MoW2Sn6 (C222)

This crystal was modelled from MoSi2 (P6222) by replacing Si by Pb, then replacing Pb by Sn, then replacing 66.7% of the Mo by W in an ordered pattern.

Structure relaxed by LDA in our DFT code. Also run on that structure: mBJ (VASP). Relaxed separately: the machine-learned potential PET-OMAD-S.

Computing times, on virtual CPUs of a shared Intel Xeon (Granite Rapids) server
Method | k-points | One run
LDA (our DFT code) | 5×5×3 | 80 s on 1 CPU
mBJ (VASP) | 5×5×3 | not given
PET-OMAD-S | n/a | under 1 s on 1 CPU
One run is the wall time to compute the 9-atom cell from scratch, at fixed geometry with those k-points, plus any analysis of its bands, orbitals and charges, which differs between methods.

Spin-orbit coupling is left out of the properties listed below, though the crystal holds W.

Property | LDA | mBJ | PET-OMAD-S
Band gap (eV) | 0.06 | 0.25 | n/a
Formation energy (eV/atom) | 0.306 | n/a | 0.308
Volume per atom (Å³) | 18.73 | n/a | 19.10
Bulk modulus (GPa) | 152 | n/a | 142
Shear modulus (GPa) | 81 | n/a | 69
Debye temperature from elasticity (K) | 330 | n/a | 306

At 0 K, LDA finds no imaginary vibration at the zone centre. In LDA it is unstable against its elements.

{"space_group": "C222 (No. 21)", "abc_angstrom": [5.139, 8.904, 7.369], "angles": [90, 90, 90], "sites": [["Sn", "4g", 0, 0.1688, 0], ["Sn", "8l", 0.2544, 0.0845, 0.667], ["W", "4k", 0.25, 0.25, 0.333], ["Mo", "2b", 0, 0.5, 0]]}